Relaxed structures: TiMo5

In TiMo5, every Ti atom was replaced by Al, Ni or Hf. Each began in the structure of TiMo5, and the atoms and the lattice relaxed within its symmetry.

TiMo5 (Cmmm), relaxed in HISS:
{"group": "Cmmm", "cell": {"a": 4.417, "b": 9.405, "c": 4.415}, "sites": [["Mo", "2c", 0, 0.5, 0.5], ["Mo", "4i", 0, 0.329, 0], ["Mo", "4j", 0, 0.1684, 0.5], ["Ti", "2a", 0, 0, 0]]}

AlMo5 (Cmmm), relaxed in r2SCAN:
{"group": "Cmmm", "cell": {"a": 4.428, "b": 9.399, "c": 4.458}, "sites": [["Al", "2a", 0, 0, 0], ["Mo", "2c", 0, 0.5, 0.5], ["Mo", "4i", 0, 0.3257, 0], ["Mo", "4j", 0, 0.1709, 0.5]]}

AlMo5 (Cmmm), relaxed in PBEsol:
{"group": "Cmmm", "cell": {"a": 4.4, "b": 9.358, "c": 4.421}, "sites": [["Al", "2a", 0, 0, 0], ["Mo", "2c", 0, 0.5, 0.5], ["Mo", "4i", 0, 0.3262, 0], ["Mo", "4j", 0, 0.1709, 0.5]]}

AlMo5 (Cmmm), relaxed in HSE06:
{"group": "Cmmm", "cell": {"a": 4.404, "b": 9.359, "c": 4.441}, "sites": [["Al", "2a", 0, 0, 0], ["Mo", "2c", 0, 0.5, 0.5], ["Mo", "4i", 0, 0.3251, 0], ["Mo", "4j", 0, 0.1715, 0.5]]}

AlMo5 (Cmmm), relaxed in HISS:
{"group": "Cmmm", "cell": {"a": 4.396, "b": 9.322, "c": 4.451}, "sites": [["Al", "2a", 0, 0, 0], ["Mo", "2c", 0, 0.5, 0.5], ["Mo", "4i", 0, 0.3245, 0], ["Mo", "4j", 0, 0.1708, 0.5]]}

NiMo5 (Cmmm), relaxed in PBEsol:
{"group": "Cmmm", "cell": {"a": 4.423, "b": 9.141, "c": 4.356}, "sites": [["Mo", "2c", 0, 0.5, 0.5], ["Mo", "4i", 0, 0.3307, 0], ["Mo", "4j", 0, 0.1677, 0.5], ["Ni", "2a", 0, 0, 0]]}

NiMo5 (Cmmm), relaxed in HSE06:
{"group": "Cmmm", "cell": {"a": 4.447, "b": 9.146, "c": 4.359}, "sites": [["Mo", "2c", 0, 0.5, 0.5], ["Mo", "4i", 0, 0.3301, 0], ["Mo", "4j", 0, 0.1681, 0.5], ["Ni", "2a", 0, 0, 0]]}

NiMo5 (Cmmm), relaxed in HISS:
{"group": "Cmmm", "cell": {"a": 4.437, "b": 9.132, "c": 4.35}, "sites": [["Mo", "2c", 0, 0.5, 0.5], ["Mo", "4i", 0, 0.3301, 0], ["Mo", "4j", 0, 0.1682, 0.5], ["Ni", "2a", 0, 0, 0]]}

HfMo5 (Cmmm), relaxed in HISS:
{"group": "Cmmm", "cell": {"a": 4.474, "b": 9.63, "c": 4.478}, "sites": [["Hf", "2a", 0, 0, 0], ["Mo", "2c", 0, 0.5, 0.5], ["Mo", "4i", 0, 0.3258, 0], ["Mo", "4j", 0, 0.1717, 0.5]]}

HfMo5 (Cmmm), held on the lattice of TiMo5, relaxed in r2SCAN:
{"group": "Cmmm", "cell": {"a": 4.446, "b": 9.467, "c": 4.446}, "sites": [["Hf", "2a", 0, 0, 0], ["Mo", "2c", 0, 0.5, 0.5], ["Mo", "4i", 0, 0.3284, 0], ["Mo", "4j", 0, 0.1707, 0.5]]}

HfMo5 (Cmmm), held on the lattice of TiMo5, relaxed in PBEsol:
{"group": "Cmmm", "cell": {"a": 4.417, "b": 9.396, "c": 4.415}, "sites": [["Hf", "2a", 0, 0, 0], ["Mo", "2c", 0, 0.5, 0.5], ["Mo", "4i", 0, 0.329, 0], ["Mo", "4j", 0, 0.1705, 0.5]]}

HfMo5 (Cmmm), held on the lattice of TiMo5, relaxed in HSE06:
{"group": "Cmmm", "cell": {"a": 4.421, "b": 9.431, "c": 4.423}, "sites": [["Hf", "2a", 0, 0, 0], ["Mo", "2c", 0, 0.5, 0.5], ["Mo", "4i", 0, 0.3277, 0], ["Mo", "4j", 0, 0.1709, 0.5]]}

HfMo5 (Cmmm), held on the lattice of TiMo5, relaxed in HISS:
{"group": "Cmmm", "cell": {"a": 4.416, "b": 9.405, "c": 4.415}, "sites": [["Hf", "2a", 0, 0, 0], ["Mo", "2c", 0, 0.5, 0.5], ["Mo", "4i", 0, 0.3272, 0], ["Mo", "4j", 0, 0.1712, 0.5]]}
